Relaxed structures: Sc3RhNi2

Films of Sc3RhNi2 with (110) faces were cut to different thicknesses. Each has the bulk's composition, and bare surfaces. The in-plane lattice was held at the bulk's, and all atoms relaxed.

Sc3RhNi2 (P4/mmm), relaxed in r2SCAN+rVV10:
{"group": "P4/mmm", "cell": {"a": 3.154, "c": 9.511}, "sites": [["Ni", "2h", 0.5, 0.5, 0.1643], ["Rh", "1d", 0.5, 0.5, 0.5], ["Sc", "1a", 0, 0, 0], ["Sc", "2g", 0, 0, 0.3289]]}

The (110) surface of Sc3RhNi2 (P4/mmm), 4.4 Å film, relaxed in r2SCAN:
12
Lattice="9.5552 0 0 0 4.4727 0 0 0 15.2161" pbc="T T F"
Sc 3.222 2.236 6.423
Sc 6.333 2.236 6.423
Sc 0 2.236 6.457
Rh 4.778 0 6.651
Ni 1.626 0 6.886
Ni 7.929 0 6.886
Ni 1.626 2.236 8.33
Ni 7.929 2.236 8.33
Rh 4.778 2.236 8.565
Sc 0 0 8.759
Sc 3.222 0 8.793
Sc 6.333 0 8.793

The (110) surface of Sc3RhNi2 (P4/mmm), 4.4 Å film, relaxed in PBEsol:
12
Lattice="9.5074 0 0 0 4.432 0 0 0 15.2161" pbc="T T F"
Sc 3.205 2.216 6.425
Sc 6.303 2.216 6.425
Sc 0 2.216 6.457
Rh 4.754 0 6.668
Ni 1.613 0 6.892
Ni 7.894 0 6.892
Ni 1.613 2.216 8.324
Ni 7.894 2.216 8.324
Rh 4.754 2.216 8.548
Sc 0 0 8.759
Sc 3.205 0 8.792
Sc 6.303 0 8.792

The (110) surface of Sc3RhNi2 (P4/mmm), 4.4 Å film, relaxed in r2SCAN+rVV10:
12
Lattice="9.512 0 0 0 4.4598 0 0 0 15.2161" pbc="T T F"
Sc 3.205 2.23 6.418
Sc 6.307 2.23 6.418
Sc 0 2.23 6.451
Rh 4.756 0 6.655
Ni 1.618 0 6.885
Ni 7.894 0 6.885
Ni 1.618 2.23 8.331
Ni 7.894 2.23 8.331
Rh 4.756 2.23 8.561
Sc 0 0 8.765
Sc 3.205 0 8.798
Sc 6.307 0 8.798

The (110) surface of Sc3RhNi2 (P4/mmm), 6.6 Å film, relaxed in r2SCAN:
18
Lattice="9.5552 0 0 0 4.4727 0 0 0 17.4321" pbc="T T F"
Sc 3.191 2.236 6.42
Sc 6.364 2.236 6.42
Sc 0 2.236 6.509
Rh 4.778 0 6.594
Ni 1.594 0 6.735
Ni 7.961 0 6.735
Sc 0 0 8.716
Sc 3.194 0 8.716
Sc 6.361 0 8.716
Ni 1.61 2.236 8.716
Rh 4.778 2.236 8.716
Ni 7.945 2.236 8.716
Ni 1.594 0 10.697
Ni 7.961 0 10.697
Rh 4.778 0 10.838
Sc 0 2.236 10.923
Sc 3.191 2.236 11.012
Sc 6.364 2.236 11.012

The (110) surface of Sc3RhNi2 (P4/mmm), 6.6 Å film, relaxed in PBEsol:
18
Lattice="9.5074 0 0 0 4.432 0 0 0 17.4321" pbc="T T F"
Sc 3.178 2.216 6.438
Sc 6.329 2.216 6.438
Sc 0 2.216 6.532
Rh 4.754 0 6.615
Ni 1.584 0 6.747
Ni 7.924 0 6.747
Sc 0 0 8.716
Sc 3.176 0 8.716
Sc 6.332 0 8.716
Ni 1.605 2.216 8.716
Rh 4.754 2.216 8.716
Ni 7.903 2.216 8.716
Ni 1.584 0 10.685
Ni 7.924 0 10.685
Rh 4.754 0 10.817
Sc 0 2.216 10.9
Sc 3.178 2.216 10.995
Sc 6.329 2.216 10.995

The (110) surface of Sc3RhNi2 (P4/mmm), 6.6 Å film, relaxed in r2SCAN+rVV10:
18
Lattice="9.512 0 0 0 4.4598 0 0 0 17.4321" pbc="T T F"
Sc 3.174 2.23 6.417
Sc 6.338 2.23 6.417
Sc 0 2.23 6.502
Rh 4.756 0 6.6
Ni 1.586 0 6.736
Ni 7.926 0 6.736
Sc 0 0 8.716
Sc 3.177 0 8.716
Sc 6.335 0 8.716
Ni 1.601 2.23 8.716
Rh 4.756 2.23 8.716
Ni 7.911 2.23 8.716
Ni 1.586 0 10.696
Ni 7.926 0 10.696
Rh 4.756 0 10.832
Sc 0 2.23 10.93
Sc 3.174 2.23 11.015
Sc 6.338 2.23 11.015

The (110) surface of Sc3RhNi2 (P4/mmm), 8.9 Å film, relaxed in r2SCAN+rVV10:
24
Lattice="9.512 0 0 0 4.4598 0 0 0 19.6482" pbc="T T F"
Sc 3.177 2.23 6.389
Sc 6.335 2.23 6.389
Sc 0 2.23 6.468
Rh 4.756 0 6.63
Ni 1.566 0 6.768
Ni 7.946 0 6.768
Ni 1.591 2.23 8.588
Ni 7.921 2.23 8.588
Sc 3.153 0 8.715
Sc 6.359 0 8.715
Rh 4.756 2.23 8.681
Sc 0 0 8.755
Sc 0 2.23 10.894
Sc 3.153 2.23 10.933
Sc 6.359 2.23 10.933
Rh 4.756 0 10.967
Ni 1.591 0 11.06
Ni 7.921 0 11.06
Ni 1.566 2.23 12.88
Ni 7.946 2.23 12.88
Rh 4.756 2.23 13.018
Sc 0 0 13.18
Sc 3.177 0 13.26
Sc 6.335 0 13.26
